TiWAlC (P-6m2)

TiWAlC was built from TiWAlC (P-3m1; itself made from TiNbAlC by substitution) by rearranging the Ti and W atoms into a pattern of space group P-6m2.

Method
VASP relaxed the cell in LDA, with PBE PAW potentials (C, Al, Ti_sv, W_sv), a 520 eV cutoff, Gaussian smearing of 0.1 eV. That geometry also served for r2SCAN (GPAW). A copy was also relaxed with the machine-learned potential PET-MAD-S 1.6.

Computing times, on virtual CPUs of a shared server
Method | k-points | One run
LDA (VASP) | 13×13×1 | not given
r2SCAN (GPAW) | 13×13×1 | 5.5 min on 8 CPUs
PET-MAD-S 1.6 | n/a | under 1 s on 1 CPU
One run is the wall time to compute the 16-atom cell from scratch, at fixed geometry with those k-points, plus any analysis of its bands, orbitals and charges, which differs between methods.

The density of states is a broadened average over interpolated bands, and can be 20% or more from the value at the Fermi level itself. The formation energy's elemental references include diamond-cubic C.

Structure
data_TiWAlC
_symmetry_space_group_name_H-M 'P-6m2'
_symmetry_Int_Tables_number 187
_cell_length_a 2.999
_cell_length_b 2.999
_cell_length_c 26.86
_cell_angle_alpha 90
_cell_angle_beta 90
_cell_angle_gamma 120
loop_
_atom_site_label
_atom_site_fract_x
_atom_site_fract_y
_atom_site_fract_z
C1 0 0 0.1259
C2 0 0 0.3759
Al1 0.6667 0.3333 0
Al2 0.6667 0.3333 0.5
Al3 0.3333 0.6667 0.2514
Ti1 0.3333 0.6667 0.084
W1 0.3333 0.6667 0.4208
W2 0.6667 0.3333 0.331
Ti2 0.6667 0.3333 0.1687

Stability
At 0 K, PET-MAD-S 1.6 finds no imaginary vibration in a supercell of 64 atoms. In LDA another ordering, of space group P63mc, lies 109 meV/atom lower.

Properties
Property | LDA | PET-MAD-S 1.6 | r2SCAN
Formation energy (eV/atom) | −0.419 | −0.413 | n/a
Volume per atom (Å³) | 13.08 | 13.58 | n/a
Bulk modulus (GPa) | n/a | 159 | n/a
Density of states within 0.4 eV of E_F (states/eV per atom) | 0.42 | n/a | 0.37

It has no band gap in LDA, and the states at the Fermi level are mainly W d and Ti d.